Relaxed structures: AlAs

Films of AlAs with (110) faces were cut to different thicknesses. Each has the bulk's composition, and bare surfaces. The in-plane lattice was held at the bulk's, and all atoms relaxed.

The (110) surface of AlAs (F-43m), 14.1 Å film, relaxed in r2SCAN (GPAW):
14
Lattice="5.6831 0 0 0 4.0186 0 0 0 25.0561" pbc="T T F"
As 1.342 0 6.287
Al 2.504 2.009 6.966
Al 0.102 0 8.419
As 4.359 2.009 8.522
As 1.481 0 10.497
Al 2.915 2.009 10.536
Al 0.085 0 12.528
As 4.345 2.009 12.528
Al 2.915 2.009 14.52
As 1.481 0 14.559
As 4.359 2.009 16.534
Al 0.102 0 16.637
Al 2.504 2.009 18.09
As 1.342 0 18.769

The (110) surface of AlAs (F-43m), 18.1 Å film, relaxed in r2SCAN (GPAW):
18
Lattice="5.6831 0 0 0 4.0186 0 0 0 29.0747" pbc="T T F"
As 1.326 0 6.286
Al 2.487 2.009 6.967
Al 0.085 0 8.416
As 4.342 2.009 8.524
As 1.465 0 10.493
Al 2.9 2.009 10.54
Al 0.063 0 12.517
As 4.325 2.009 12.537
As 1.476 0 14.537
Al 2.896 2.009 14.537
As 4.325 2.009 16.538
Al 0.063 0 16.557
Al 2.9 2.009 18.535
As 1.465 0 18.582
As 4.342 2.009 20.551
Al 0.085 0 20.659
Al 2.487 2.009 22.108
As 1.326 0 22.789
